Computed properties of MgCr5TeSe7 (R3m)

MgCr5TeSe7 was derived from MgCr5S8 (F-43m) by replacing S by Te, then replacing 87.5% of the Te by Se in an ordered pattern.

How was it computed?
We optimised the atoms and lattice with plane-wave r2SCAN in VASP, keeping the symmetry. For comparison we relaxed it with PBEsol (VASP) and the machine-learned potential SevenNet-0.

Computing times, on virtual CPUs of a shared Intel Xeon server
Method | k-points | One run
r2SCAN (VASP) | 5×5×5 | not given
r2SCAN (GPAW) | 5×5×5 | 6.2 min on 8 CPUs
PBEsol (VASP) | 5×5×5 | not given
OFR2 (VASP) | 5×5×5 | not given
HSE06 (VASP) | 3×3×3 | not given
SevenNet-0 | n/a | under 1 s on 1 CPU
PBEsol+DMFT (w2dynamics) | 6×6×6 | not given
One run is the wall time to compute the 14-atom cell from scratch, at fixed geometry with those k-points, plus any analysis of its bands, orbitals and charges, which differs between methods. DMFT's k-points and times are for primitive cells, which can have fewer atoms, and one run covers its bands and all the iterations of its loop.

The density of states is a broadened average over interpolated bands, and can be 20% or more from the value at the Fermi level itself. Bulk MgCr5TeSe7 was computed with parallel spins. At its relaxed geometry under PBEsol, the lower of two antiparallel starts ends about 70 meV per magnetic atom higher, and no other order was tried. A review of the runs doubts the density of states, as the average over energy may be far from the value at the Fermi level itself, and can even change the other way.

Where are the atoms?
Trigonal, R3m (No. 160, hexagonal axes), with a = 7.632 Å, c = 18.549 Å
Mg 3a (0, 0, 0.9825)
Se 9b (0.0289, 0.5145, 0.1306), 3a (0, 0, 0.6196), 9b (0.2949, 0.1475, 0.2875)
Te 3a (0, 0, 0.1301)
Cr 3a (0, 0, 0.7543), 9b (0.1700, 0.3399, 0.2108), 3a (0, 0, 0.3770)

What does the calculation predict?
Property | r2SCAN | PBEsol | SevenNet-0
Formation energy (eV/atom) | −0.833 | −0.461 | −0.582
Spin moment per atom (μB) | 1.14 | 1.14 | n/a
Volume per atom (Å³) | 22.28 | 21.37 | 22.58
Bulk modulus (GPa) | n/a | n/a | 64
Density of states within 0.4 eV of E_F (states/eV per atom) | 0.28 | 0.30 | n/a

It has no band gap in r2SCAN, and the states at the Fermi level are mainly Cr d. Dynamical mean-field theory (PBEsol+DMFT in w2dynamics; U = 4.5 eV and J = 0.7 eV on Cr d; a static U of 3 eV on Se p and 2 eV on Te p) describes the paramagnet at 600 K. Such results depend on U and J, and some true Mott insulators stay metals. The paramagnet is a bad metal, in which d electrons of Cr scatter too strongly to form quasiparticles, so it has no mass enhancement. It has unscreened d moments of up to 4.3 μB.

What is known of its stability?
At 0 K, SevenNet-0 finds no imaginary vibration at the zone centre. Its r2SCAN energy of mixing from MgCr5Te8 and MgCr5Se8 in the F-43m structure is +15 meV/atom.